Monoclinic AgVOF4 from first principles

The starting structure is Materials Project mp-1194388.

VASP relaxed the atoms and the lattice in PBE+U, with PBE PAW potentials (O, F, V_pv, Ag), a 520 eV cutoff, Gaussian smearing of 0.05 eV, U = 3.25 eV on V d and 4×4×2 k-points along the computed cell's own vectors. r2SCAN was run once at that geometry, with no U, from the same starting spins. The spins are collinear and spin–orbit coupling is left out, so no moment has an orbital part. An atom's moment is the part within a sphere round it, so the atoms' moments needn't add up to the cell's.

Computing times, on virtual CPUs of a shared server
Method | k-points | Work | Runs | Total CPU time
PBE+U (VASP) | 4×4×2 | 1 cell of 28 atoms, relaxed | 4 | 5.7 h
r2SCAN (VASP) | 4×4×2 | 1 cell of 28 atoms, fixed geometry | 1 | 3.9 h
A total includes any relaxation, mostly from another method's geometry, and further runs for band edges, spin states, other properties or references, whose cells and meshes can differ.

The PBE+U formation energy is against the pure elements, each relaxed by the same method but with no U on V. It includes the fitted corrections of Wang et al. (2021) that the Materials Project uses: −0.687 eV for each O, −0.462 eV for each F and −1.700 eV for each V. In a test on known compounds, such values lay typically 0.05 eV per atom from measured enthalpies, and over 0.18 in one case of ten. It doesn't show whether the crystal is stable against other compounds.

The crystal is monoclinic (P21/c). Its 28-atom cell in extended XYZ format, in Å:
28
Lattice="5.8224 0 -0.0398 0 5.324 0 -2.4869 0 14.0192" pbc="T T T"
O 2.357 3.183 8.352
O -0.265 0.521 12.637
O 0.979 2.141 5.627
O 3.6 4.803 1.342
F -0.903 2.377 8.722
F 2.995 5.039 12.267
F 4.239 2.947 5.258
F 0.34 0.285 1.712
F 1.806 0.935 9.754
F 0.286 3.597 11.235
F 1.529 4.389 4.225
F 3.05 1.727 2.745
F 3.241 0.726 7.661
F -1.149 3.388 13.329
F 0.094 4.598 6.319
F 4.484 1.936 0.651
F 3.419 2.575 10.78
F -1.327 5.237 10.209
F -0.084 2.749 3.2
F 4.663 0.087 3.77
V 3.179 1.958 9.024
V -1.087 4.62 11.965
V 0.156 3.366 4.956
V 4.423 0.704 2.014
Ag 0.503 4.46 8.715
Ag 1.589 1.798 12.274
Ag 2.833 0.864 5.264
Ag 1.746 3.526 1.706

Spin moments in μB, in the same order of atoms:
PBE+U: 0.00 0.00 0.00 0.00 0.00 0.00 0.00 0.00 0.00 0.00 0.00 0.00 0.00 0.00 0.00 0.00 0.00 0.00 0.00 0.00 0.00 0.00 0.00 0.00 0.00 0.00 0.00 0.00
r2SCAN: 0.00 0.00 0.00 0.00 0.00 0.00 0.00 0.00 0.00 0.00 0.00 0.00 0.00 0.00 0.00 0.00 0.00 0.00 0.00 0.00 0.00 0.00 0.00 0.00 0.00 0.00 0.00 0.00

Net spin moment of the 28-atom cell: PBE+U gives 0.00 μB, r2SCAN gives 0.00 μB
Formation energy: PBE+U gives −2.376 eV/atom
Volume: PBE+U gives 15.50 Å³ per atom

In PBE+U the state given has no atom with a moment of 0.1 μB or more, and a gap at the computed k-points. Its spins started with sizes of 3 μB on V. The crystal was first relaxed from a start with parallel spins, and two other patterns of signs were then tried at that geometry. Both ended with much the same moments as the first. An order that wasn't tried may lie lower. The relaxation kept the symmetry of the atoms and their starting spins. Any distortions of under 0.02 Å were then averaged out.